Crystal record: BeMn3Te4 (P-4m2)

This crystal was derived from BeZn3Te4 (P-4m2; itself made from ZnTe by substitution) by replacing Zn by Mn.

How was it computed?
r2SCAN: meta-GGA DFT (VASP), gave the structure
HSE06: hybrid DFT (VASP), at the r2SCAN geometry
PBEsol: plane-wave DFT (VASP), relaxed for itself
PBEsol+SOC: plane-wave DFT (VASP), at the r2SCAN geometry

Computing times, on virtual CPUs of a shared AMD EPYC server
Method | k-points | One run
r2SCAN (VASP) | 9×9×3 | not given
r2SCAN (GPAW) | 9×9×3 | 6.3 min on 8 CPUs
PBEsol (VASP) | 9×9×3 | not given
PBEsol+SOC (VASP) | 9×9×3 | not given
HSE06 (VASP) | 5×5×2 | not given
PBEsol+DMFT (w2dynamics) | 8×8×4 | not given
One run is the wall time to compute the 8-atom cell from scratch, at fixed geometry with those k-points, plus any analysis of its bands, orbitals and charges, which differs between methods. DMFT's k-points and times are for primitive cells, which can have fewer atoms, and one run covers its bands and all the iterations of its loop.

The formation energy's elemental references include antiferromagnetic fcc Mn. The density of states is a broadened average over interpolated bands, and can be 20% or more from the value at the Fermi level itself. Bulk BeMn3Te4 was computed with parallel spins. At its relaxed geometry under PBEsol, one antiparallel start ends about 155 meV per magnetic atom lower, so the moment, gap and stability given are not the ground state's.

What does the calculation predict?
Property | r2SCAN | HSE06 | PBEsol | PBEsol+SOC
Band gap (eV) | 0.59 | 1.47 | 0.00 | 0.00
Formation energy (eV/atom) | −0.499 | n/a | 0.045 | n/a
Spin moment per atom (μB) | 1.87 | 1.87 | 1.82 | 1.86
Volume per atom (Å³) | 29.75 | n/a | 28.06 | n/a
Density of states at E_F (states/eV per atom) | n/a | n/a | 0.44 | 0.35

In r2SCAN the valence edge is mainly Te p and Mn d; the conduction edge is mainly Mn d. Dynamical mean-field theory (PBEsol+DMFT in w2dynamics; U = 6 eV and J = 0.76 eV on Mn d; a static U of 2 eV on Te p) describes the paramagnet at 600 K. Such results depend on U and J, and a gap is typically 0.6 eV off. The paramagnet is an insulator, whose states are 18% Mn d just below the gap and 8% just above. It has a gap of about 2.2 eV and unscreened d moments of up to 4.8 μB.

What is known of its stability?
At 0 K, the machine-learned potential SevenNet-0 finds no imaginary vibration in a supercell of 32 atoms.

Where are the atoms?
The crystal is tetragonal (P-4m2). Its primitive cell in POSCAR format:
BeMn3Te4
1.0
4.3243 0 0
0 4.3243 0
0 0 12.7297
Be Mn Te
1 3 4
Direct
0.5 0.5 0
0 0 0.2359
0.5 0.5 0.5
0 0 0.7641
0 0.5 0.3677
0.5 0 0.6323
0 0.5 0.8964
0.5 0 0.1036